Relaxed structures: TaNbS4

Sheets with different numbers of (100) layers were taken from layered TaNbS4, stacked as in the bulk. Indices refer to the conventional cell of the ordered crystal (P2/m). On the hexagonal axes of the simpler crystal in which Nb and Ta aren't told apart, (100) is of the type {0001}. Each sheet stands free in vacuum, and its atoms and in-plane lattice relaxed.

A sheet of TaNbS4 (P2/m), 1 layer, relaxed in PBE+D3(BJ) (GPAW):
6
Lattice="3.3428 0 0 0 5.7805 0 0 0 16.1027" pbc="T T F"
S 0 1.92 6.503
S 1.671 4.826 6.506
Ta 0 0 8.051
Nb 1.671 2.89 8.051
S 1.671 0.955 9.597
S 0 3.86 9.599

A sheet of TaNbS4 (P2/m), 2 layers, relaxed in PBE+D3(BJ) (GPAW):
12
Lattice="3.3342 0 0 0 5.7737 0 0 0 21.859" pbc="T T F"
S 0 1.918 6.486
S 1.667 4.818 6.488
Ta 0 0.004 8.038
Nb 1.667 2.887 8.042
S 1.667 0.958 9.581
S 0 3.859 9.584
S 0 1.921 12.275
S 1.667 4.823 12.278
Ta 0 0.003 13.821
Nb 1.667 2.893 13.817
S 1.667 0.962 15.371
S 0 3.862 15.373
